Crystal record: ZrMoSi2 (Pmm2)

ZrMoSi2 was derived from TiMoSi2 (Pmm2; itself made from TiSi by substitution) by replacing Ti by Zr.

How was it computed?
r2SCAN: meta-GGA DFT (VASP), gave the structure
LDA: plane-wave DFT (VASP), relaxed for itself
SevenNet-l3i5: machine-learned potential, relaxed for itself

Computing times, on virtual CPUs of a shared server
Method | k-points | One run
r2SCAN (VASP) | 13×10×9 | not given
r2SCAN (GPAW) | 13×10×9 | 3 min on 8 CPUs
LDA (VASP) | 13×10×9 | not given
SCAN (VASP) | 13×10×9 | not given
SevenNet-l3i5 | n/a | under 1 s on 1 CPU
One run is the wall time to compute the 4-atom cell from scratch, at fixed geometry with those k-points, plus any analysis of its bands, orbitals and charges, which differs between methods.

A machine-learned potential finds that this structure, once disturbed, distorts and gains at least 23 meV per atom. The density of states is a broadened average over interpolated bands, and can be 20% or more from the value at the Fermi level itself.

Where are the atoms?
The crystal is orthorhombic (Pmm2). Its primitive cell in extended XYZ format, in Å:
4
Lattice="-3.2517 0 0 0 -4.0687 0 0 0 4.9794" pbc="T T T"
Si 0 -2.034 2.873
Si -1.626 -2.034 0.848
Zr 0 0 4.847
Mo -1.626 0 2.402

What does the calculation predict?
Property | Method and value
Formation energy (eV/atom) | r2SCAN gives −0.319, LDA gives −0.410, SevenNet-l3i5 gives −0.473
Volume per atom (Å³) | r2SCAN gives 16.47, LDA gives 15.85, SevenNet-l3i5 gives 16.82
Bulk modulus (GPa) | LDA gives 165, SevenNet-l3i5 gives 134
Density of states at E_F (states/eV per atom) | r2SCAN gives 0.45, LDA gives 0.46
Shear modulus (GPa) | LDA gives 66, SevenNet-l3i5 gives 55
Debye temperature from elasticity (K) | LDA gives 426, SevenNet-l3i5 gives 392

It has no band gap in r2SCAN, and the states at the Fermi level are mainly Mo d and Zr d.

What is known of its stability?
At 0 K, LDA finds no imaginary vibration at the zone centre, though SevenNet-l3i5 finds it unstable, with imaginary vibration in a supercell of 64 atoms (down to 62i cm⁻¹).